Crystal record: AuZnH2 (P4/mmm)

This crystal was modelled from AgZnH2 (P4/mmm; itself made from LiNiH2 by substitution) by replacing Ag by Au.

How was it computed?
The geometry is from r2SCAN (VASP, 520 eV cutoff) under symmetry constraints. Values from PBEsol (VASP) and the machine-learned potential PET-OMAD-S follow a separate relaxation.

Computing times, on virtual CPUs of a shared Intel Xeon server
Method | k-points | One run
r2SCAN (VASP) | 12×12×10 | not given
r2SCAN (GPAW) | 12×12×10 | 1.7 min on 4 CPUs
PBEsol (VASP) | 12×12×10 | not given
SCAN (VASP) | 12×12×10 | not given
PET-OMAD-S | n/a | under 1 s on 1 CPU
One run is the wall time to compute the 4-atom cell from scratch, at fixed geometry with those k-points, plus any analysis of its bands, orbitals and charges, which differs between methods.

The cell's proportions changed by 32% as it relaxed. A machine-learned potential finds that this structure, once disturbed, distorts and gains at least 327 meV per atom. The density of states is a broadened average over interpolated bands, and can be 20% or more from the value at the Fermi level itself.

Where are the atoms?
The crystal is tetragonal (P4/mmm). Its primitive cell in fractional coordinates:
a, b, c = 3.118, 3.118, 5.201 Å; α, β, γ = 90°, 90°, 90°
H 0.5 0 0.5
H 0 0.5 0.5
Zn 0.5 0.5 0.5
Au 0 0 0

What does the calculation predict?
Property | Method and value
Formation energy (eV/atom) | r2SCAN gives 0.512, PBEsol gives 0.545, PET-OMAD-S gives 0.543
Volume per atom (Å³) | r2SCAN gives 12.64, PBEsol gives 11.80, PET-OMAD-S gives 11.68
Bulk modulus (GPa) | PET-OMAD-S gives 56
Density of states at E_F (states/eV per atom) | r2SCAN gives 0.13, PBEsol gives 0.15
Highest phonon at Γ (cm⁻¹) | PBEsol gives 2280, PET-OMAD-S gives 2233

It has no band gap in r2SCAN. Local-orbital PBEsol in the program SIESTA has no result, as it relaxes the parent to another structure.

What is known of its stability?
At 0 K, PBEsol finds it unstable, with imaginary vibration at the zone centre (down to 618i cm⁻¹). In r2SCAN it is unstable against its elements.